Relaxed structures: Li2TaNbO6

In Li2TaNbO6, a fraction x of the Li atoms was replaced by Ag. Every composition used one cell of 10 atoms with 2 of these sites, and the atoms and the lattice relaxed.

Li2TaNbO6 (R3), relaxed in WC (SIESTA):
{"group": "R3", "cell": {"a": 5.16, "c": 13.767}, "sites": [["Li", "3a", 0, 0, 0.2157], ["Li", "3a", 0, 0, 0.7182], ["Nb", "3a", 0, 0, 0.9989], ["O", "9b", 0.0112, 0.629, 0.7654], ["O", "9b", 0.0118, 0.383, 0.2651], ["Ta", "3a", 0, 0, 0.4993]]}

LiAgTaNbO6 (R3), relaxed in PBEsol (our DFT code):
{"group": "R3", "cell": {"a": 5.348, "c": 13.871}, "sites": [["Ag", "3a", 0, 0, 0.7513], ["Li", "3a", 0, 0, 0.2079], ["Nb", "3a", 0, 0, 0.9944], ["O", "9b", 0.0017, 0.3939, 0.2598], ["O", "9b", 0.0105, 0.5792, 0.7632], ["Ta", "3a", 0, 0, 0.501]]}

LiAgTaNbO6 (R3), relaxed in r2SCAN (our DFT code):
{"group": "R3", "cell": {"a": 5.381, "c": 13.906}, "sites": [["Ag", "3a", 0, 0, 0.2502], ["Li", "3a", 0, 0, 0.7937], ["Nb", "3a", 0, 0, 0.0061], ["O", "9b", 0.0644, 0.3343, 0.073], ["O", "9b", 0.1024, 0.7591, 0.5692], ["Ta", "3a", 0, 0, 0.4997]]}

LiAgTaNbO6 (R3), relaxed in WC (SIESTA):
{"group": "R3", "cell": {"a": 5.367, "c": 13.81}, "sites": [["Ag", "3a", 0, 0, 0.7521], ["Li", "3a", 0, 0, 0.2113], ["Nb", "3a", 0, 0, 0.9947], ["O", "9b", 0.0031, 0.3947, 0.2592], ["O", "9b", 0.01, 0.5767, 0.7623], ["Ta", "3a", 0, 0, 0.5011]]}

Ag2TaNbO6 (R3), relaxed in PBEsol (our DFT code):
{"group": "R3", "cell": {"a": 5.478, "c": 13.83}, "sites": [["Ag", "3a", 0, 0, 0.2492], ["Ag", "3a", 0, 0, 0.7497], ["Nb", "3a", 0, 0, 0.0042], ["O", "9b", 0.0977, 0.7623, 0.5782], ["O", "9b", 0.0984, 0.3354, 0.0783], ["Ta", "3a", 0, 0, 0.5039]]}

Ag2TaNbO6 (R3), relaxed in WC (SIESTA):
{"group": "R3", "cell": {"a": 5.501, "c": 13.726}, "sites": [["Ag", "3a", 0, 0, 0.2485], ["Ag", "3a", 0, 0, 0.7492], ["Nb", "3a", 0, 0, 0.0027], ["O", "9b", 0.1008, 0.7656, 0.5788], ["O", "9b", 0.1016, 0.3361, 0.079], ["Ta", "3a", 0, 0, 0.5026]]}
